Relaxed structures: Co7Pd3

In Co7Pd3, every Pd atom was replaced by Fe, Cu or Ir. Each began in the structure of Co7Pd3, and the atoms and the lattice relaxed within its symmetry.

Co7Cu3 (P3m1), held on the lattice of Co7Pd3, spin-polarized, relaxed in PBE (VASP):
{"group": "P3m1", "cell": {"a": 2.623, "c": 20.84}, "sites": [["Co", "1b", "1/3", "2/3", 0.2511], ["Co", "1b", "1/3", "2/3", 0.4439], ["Co", "1b", "1/3", "2/3", 0.6518], ["Co", "1c", "2/3", "1/3", 0.1577], ["Co", "1c", "2/3", "1/3", 0.3505], ["Co", "1c", "2/3", "1/3", 0.7441], ["Co", "1c", "2/3", "1/3", 0.951], ["Cu", "1b", "1/3", "2/3", 0.0538], ["Cu", "1b", "1/3", "2/3", 0.8482], ["Cu", "1c", "2/3", "1/3", 0.5478]]}
